Relaxed structures: AlN

Biaxial strain was applied to AlN in the (001) plane. Positive strain is tensile. The atoms and the rest of the lattice relaxed, so that the only stress is the imposed one.

AlN (F-43m), -1.6% biaxial strain in the (001) plane, relaxed in PBEsol (VASP):
{"group": "I-4m2", "cell": {"a": 3.046, "c": 4.452}, "sites": [["Al", "2a", 0, 0, 0], ["N", "2c", 0, 0.5, 0.25]]}

AlN (F-43m), -0.8% biaxial strain in the (001) plane, relaxed in PBEsol (VASP):
{"group": "I-4m2", "cell": {"a": 3.071, "c": 4.415}, "sites": [["Al", "2a", 0, 0, 0], ["N", "2c", 0, 0.5, 0.25]]}

AlN (F-43m), +0.8% biaxial strain in the (001) plane, relaxed in PBEsol (VASP):
{"group": "I-4m2", "cell": {"a": 3.12, "c": 4.338}, "sites": [["Al", "2a", 0, 0, 0], ["N", "2c", 0, 0.5, 0.25]]}

AlN (F-43m), +1.6% biaxial strain in the (001) plane, relaxed in PBEsol (VASP):
{"group": "I-4m2", "cell": {"a": 3.145, "c": 4.297}, "sites": [["Al", "2a", 0, 0, 0], ["N", "2c", 0, 0.5, 0.25]]}

AlN (F-43m), +1.6% biaxial strain in the (001) plane, other dimensions held, relaxed in PBEsol (VASP):
{"group": "I-4m2", "cell": {"a": 3.145, "c": 4.378}, "sites": [["Al", "2a", 0, 0, 0], ["N", "2c", 0, 0.5, 0.25]]}
